FeCo2Au4 (R-3m)

This crystal was derived from FeCo2Ni4 (R-3m; itself made from Ni by substitution) by replacing Ni by Au.

The geometry is from PBEsol (VASP, 450 eV cutoff) under symmetry constraints. Values from the machine-learned potential PET-OMat-S and PBE (our DFT code) follow a separate relaxation.

Computing times, on virtual CPUs of a shared Intel Xeon (Granite Rapids) server
Method | k-points | One run
PBEsol (VASP) | 15×15×15 | not given
PBE (our DFT code) | 15×15×15 | 1.7 min on 8 CPUs
PET-OMat-S | n/a | under 1 s on 1 CPU
One run is the wall time to compute the 7-atom cell from scratch, at fixed geometry with those k-points, plus any analysis of its bands, orbitals and charges, which differs between methods.

A machine-learned potential finds that this structure, once disturbed, distorts and gains at least 23 meV per atom. The density of states is a broadened average over interpolated bands, and can be 20% or more from the value at the Fermi level itself. The spins were started parallel, and another order may lie lower.

The crystal is trigonal (R-3m). Its primitive cell in POSCAR format:
FeCo2Au4
1.0
1.3857 2.4001 0
-1.3857 2.4001 0
0 -1.6 15.4188
Fe Co Au
1 2 4
Direct
0.5 0.5 0.5
0.9271 0.9271 0.7814
0.0729 0.0729 0.2186
0.6396 0.6396 0.9189
0.214 0.214 0.6419
0.786 0.786 0.3581
0.3604 0.3604 0.0811

At 0 K, PET-OMat-S finds it unstable, with imaginary vibration in a supercell of 28 atoms (down to 62i cm⁻¹). In PBEsol it is unstable against its elements.

Property | PBEsol | PET-OMat-S | PBE
Formation energy (eV/atom) | 0.263 | 0.248 | 0.255
Spin moment per atom (μB) | 0.92 | n/a | 0.93
Volume per atom (Å³) | 14.65 | 15.42 | 15.46
Bulk modulus (GPa) | n/a | 142 | n/a
Density of states at E_F (states/eV per atom) | 1.07 | n/a | 1.06

It has no band gap in PBEsol, and the states at the Fermi level are mainly Co d.